Relaxed structures: BaAuSn

Biaxial strain was applied to BaAuSn in the (11-20) plane. Positive strain is tensile. The atoms and the rest of the lattice relaxed, so that the only stress is the imposed one.

BaAuSn (P63/mmc), relaxed in HSE06:
{"group": "P6_3/mmc", "cell": {"a": 4.714, "c": 10.149}, "sites": [["Au", "2c", "1/3", "2/3", 0.25], ["Ba", "2a", 0, 0, 0], ["Sn", "2d", "1/3", "2/3", 0.75]]}

BaAuSn (P63/mmc), relaxed in HSEsol:
{"group": "P6_3/mmc", "cell": {"a": 4.662, "c": 9.975}, "sites": [["Au", "2c", "1/3", "2/3", 0.25], ["Ba", "2a", 0, 0, 0], ["Sn", "2d", "1/3", "2/3", 0.75]]}

BaAuSn (P63/mmc), -0.75% biaxial strain in the (11-20) plane, relaxed in r2SCAN:
{"group": "Cmcm", "cell": {"a": 4.75, "b": 8.106, "c": 9.926}, "sites": [["Au", "4c", 0, 0.331, 0.75], ["Ba", "4a", 0, 0, 0], ["Sn", "4c", 0, 0.3339, 0.25]]}

BaAuSn (P63/mmc), -0.75% biaxial strain in the (11-20) plane, relaxed in PBEsol:
{"group": "Cmcm", "cell": {"a": 4.727, "b": 8.069, "c": 9.59}, "sites": [["Au", "4c", 0, 0.3311, 0.75], ["Ba", "4a", 0, 0, 0], ["Sn", "4c", 0, 0.3339, 0.25]]}

BaAuSn (P63/mmc), -0.75% biaxial strain in the (11-20) plane, relaxed in r2SCAN+SOC:
{"group": "Cmcm", "cell": {"a": 4.73, "b": 8.072, "c": 9.952}, "sites": [["Au", "4c", 0, 0.3309, 0.75], ["Ba", "4a", 0, 0, 0], ["Sn", "4c", 0, 0.334, 0.25]]}

BaAuSn (P63/mmc), -0.75% biaxial strain in the (11-20) plane, relaxed in HSE06:
{"group": "Cmcm", "cell": {"a": 4.758, "b": 8.104, "c": 10.073}, "sites": [["Au", "4c", 0, 0.3308, 0.75], ["Ba", "4a", 0, 0, 0], ["Sn", "4c", 0, 0.3337, 0.25]]}

BaAuSn (P63/mmc), -0.75% biaxial strain in the (11-20) plane, relaxed in HSEsol:
{"group": "Cmcm", "cell": {"a": 4.708, "b": 8.013, "c": 9.9}, "sites": [["Au", "4c", 0, 0.3306, 0.75], ["Ba", "4a", 0, 0, 0], ["Sn", "4c", 0, 0.3338, 0.25]]}

BaAuSn (P63/mmc), +0.75% biaxial strain in the (11-20) plane, relaxed in r2SCAN:
{"group": "Cmcm", "cell": {"a": 4.676, "b": 8.228, "c": 10.076}, "sites": [["Au", "4c", 0, 0.3359, 0.25], ["Ba", "4a", 0, 0, 0], ["Sn", "4c", 0, 0.3326, 0.75]]}

BaAuSn (P63/mmc), +0.75% biaxial strain in the (11-20) plane, relaxed in PBEsol:
{"group": "Cmcm", "cell": {"a": 4.659, "b": 8.19, "c": 9.735}, "sites": [["Au", "4c", 0, 0.3357, 0.25], ["Ba", "4a", 0, 0, 0], ["Sn", "4c", 0, 0.3327, 0.75]]}

BaAuSn (P63/mmc), +0.75% biaxial strain in the (11-20) plane, relaxed in r2SCAN+SOC:
{"group": "Cmcm", "cell": {"a": 4.661, "b": 8.194, "c": 10.103}, "sites": [["Au", "4c", 0, 0.3358, 0.25], ["Ba", "4a", 0, 0, 0], ["Sn", "4c", 0, 0.3326, 0.75]]}

BaAuSn (P63/mmc), +0.75% biaxial strain in the (11-20) plane, relaxed in HSE06:
{"group": "Cmcm", "cell": {"a": 4.674, "b": 8.227, "c": 10.225}, "sites": [["Au", "4c", 0, 0.3357, 0.25], ["Ba", "4a", 0, 0, 0], ["Sn", "4c", 0, 0.3329, 0.75]]}

BaAuSn (P63/mmc), +0.75% biaxial strain in the (11-20) plane, relaxed in HSEsol:
{"group": "Cmcm", "cell": {"a": 4.619, "b": 8.135, "c": 10.049}, "sites": [["Au", "4c", 0, 0.3359, 0.25], ["Ba", "4a", 0, 0, 0], ["Sn", "4c", 0, 0.3329, 0.75]]}

BaAuSn (P63/mmc), +1.5% biaxial strain in the (11-20) plane, relaxed in r2SCAN:
{"group": "Cmcm", "cell": {"a": 4.636, "b": 8.289, "c": 10.151}, "sites": [["Au", "4c", 0, 0.3386, 0.25], ["Ba", "4a", 0, 0, 0], ["Sn", "4c", 0, 0.3318, 0.75]]}

BaAuSn (P63/mmc), +1.5% biaxial strain in the (11-20) plane, relaxed in PBEsol:
{"group": "Cmcm", "cell": {"a": 4.619, "b": 8.251, "c": 9.808}, "sites": [["Au", "4c", 0, 0.3383, 0.25], ["Ba", "4a", 0, 0, 0], ["Sn", "4c", 0, 0.3319, 0.75]]}

BaAuSn (P63/mmc), +1.5% biaxial strain in the (11-20) plane, relaxed in r2SCAN+SOC:
{"group": "Cmcm", "cell": {"a": 4.625, "b": 8.255, "c": 10.178}, "sites": [["Au", "4c", 0, 0.3384, 0.25], ["Ba", "4a", 0, 0, 0], ["Sn", "4c", 0, 0.3318, 0.75]]}

BaAuSn (P63/mmc), +1.5% biaxial strain in the (11-20) plane, relaxed in HSE06:
{"group": "Cmcm", "cell": {"a": 4.633, "b": 8.288, "c": 10.301}, "sites": [["Au", "4c", 0, 0.3381, 0.25], ["Ba", "4a", 0, 0, 0], ["Sn", "4c", 0, 0.3324, 0.75]]}

BaAuSn (P63/mmc), +1.5% biaxial strain in the (11-20) plane, relaxed in HSEsol:
{"group": "Cmcm", "cell": {"a": 4.578, "b": 8.195, "c": 10.124}, "sites": [["Au", "4c", 0, 0.3383, 0.25], ["Ba", "4a", 0, 0, 0], ["Sn", "4c", 0, 0.3323, 0.75]]}

BaAuSn (P63/mmc), +1.5% biaxial strain in the (11-20) plane, other dimensions held, relaxed in r2SCAN:
{"group": "Cmcm", "cell": {"a": 4.715, "b": 8.289, "c": 10.151}, "sites": [["Au", "4c", 0, 0.3358, 0.25], ["Ba", "4a", 0, 0, 0], ["Sn", "4c", 0, 0.3326, 0.75]]}

BaAuSn (P63/mmc), +1.5% biaxial strain in the (11-20) plane, other dimensions held, relaxed in PBEsol:
{"group": "Cmcm", "cell": {"a": 4.694, "b": 8.251, "c": 9.808}, "sites": [["Au", "4c", 0, 0.3357, 0.25], ["Ba", "4a", 0, 0, 0], ["Sn", "4c", 0, 0.3326, 0.75]]}

BaAuSn (P63/mmc), +1.5% biaxial strain in the (11-20) plane, other dimensions held, relaxed in r2SCAN+SOC:
{"group": "Cmcm", "cell": {"a": 4.696, "b": 8.255, "c": 10.178}, "sites": [["Au", "4c", 0, 0.3358, 0.25], ["Ba", "4a", 0, 0, 0], ["Sn", "4c", 0, 0.3325, 0.75]]}

BaAuSn (P63/mmc), +1.5% biaxial strain in the (11-20) plane, other dimensions held, relaxed in HSE06:
{"group": "Cmcm", "cell": {"a": 4.714, "b": 8.288, "c": 10.301}, "sites": [["Au", "4c", 0, 0.3356, 0.25], ["Ba", "4a", 0, 0, 0], ["Sn", "4c", 0, 0.3328, 0.75]]}

BaAuSn (P63/mmc), +1.5% biaxial strain in the (11-20) plane, other dimensions held, relaxed in HSEsol:
{"group": "Cmcm", "cell": {"a": 4.662, "b": 8.195, "c": 10.124}, "sites": [["Au", "4c", 0, 0.3356, 0.25], ["Ba", "4a", 0, 0, 0], ["Sn", "4c", 0, 0.3328, 0.75]]}
